Relaxed structures: VTeSe4

Sheets with different numbers of (100) layers were taken from layered VTeSe4, stacked as in the bulk. Indices refer to the conventional cell of the ordered crystal (C2/m). Each sheet stands free in vacuum, and its atoms and in-plane lattice relaxed.

A sheet of VTeSe4 (C2/m), 1 layer, spin-polarized, unstable to distortion according to a learned potential, relaxed in rVV10:
6
Lattice="3.7037 0 0 0 6.8063 0 0 0 16.162" pbc="T T F"
Se 0 4.792 6.501
Se 1.852 1.018 6.61
V 0 0 8.081
Te 1.852 3.403 8.081
Se 1.852 5.788 9.552
Se 0 2.014 9.661

A sheet of VTeSe4 (C2/m), 2 layers, spin-polarized, relaxed in rVV10:
12
Lattice="3.7058 0 0 0 6.8214 0 0 0 22.1649" pbc="T T F"
Se 0 4.82 6.485
Se 1.853 1.025 6.588
Te 1.853 3.412 8.047
V 0 0.012 8.079
Se 1.853 5.808 9.529
Se 0 2.029 9.647
Se 1.853 3.84 12.518
Se 0 0.061 12.636
Te 0 2.457 14.118
V 1.853 5.857 14.086
Se 0 4.844 15.577
Se 1.853 1.048 15.68

A sheet of VTeSe4 (C2/m), 3 layers, spin-polarized, relaxed in rVV10:
18
Lattice="3.7069 0 0 0 6.8288 0 0 0 28.1678" pbc="T T F"
Se 0 4.824 6.481
Se 1.853 1.023 6.583
Te 1.853 3.413 8.041
V 0 0.01 8.074
Se 1.853 5.811 9.522
Se 0 2.029 9.642
Se 1.853 3.859 12.5
Se 0 0.066 12.616
Te 0 2.461 14.084
V 1.853 5.875 14.084
Se 0 4.856 15.552
Se 1.853 1.062 15.667
Se 0 2.893 18.526
Se 1.853 5.939 18.646
Te 1.853 1.508 20.127
V 0 4.912 20.094
Se 1.853 3.898 21.585
Se 0 0.098 21.687

A sheet of VTeSe4 (C2/m), 4 layers, spin-polarized, relaxed in rVV10:
24
Lattice="3.7074 0 0 0 6.8327 0 0 0 34.1706" pbc="T T F"
Se 0 4.822 6.483
Se 1.854 1.019 6.584
Te 1.854 3.41 8.042
V 0 0.004 8.074
Se 1.854 5.809 9.522
Se 0 2.024 9.642
Se 1.854 3.862 12.497
Se 0 0.066 12.611
Te 0 2.462 14.079
V 1.854 5.879 14.079
Se 0 4.859 15.547
Se 1.854 1.063 15.663
Se 0 2.907 18.507
Se 1.854 5.944 18.624
Te 1.854 1.508 20.092
V 0 4.923 20.092
Se 1.854 3.904 21.559
Se 0 0.108 21.674
Se 1.854 1.946 24.528
Se 0 4.993 24.648
Te 0 0.56 26.129
V 1.854 3.966 26.096
Se 0 2.951 27.586
Se 1.854 5.981 27.688
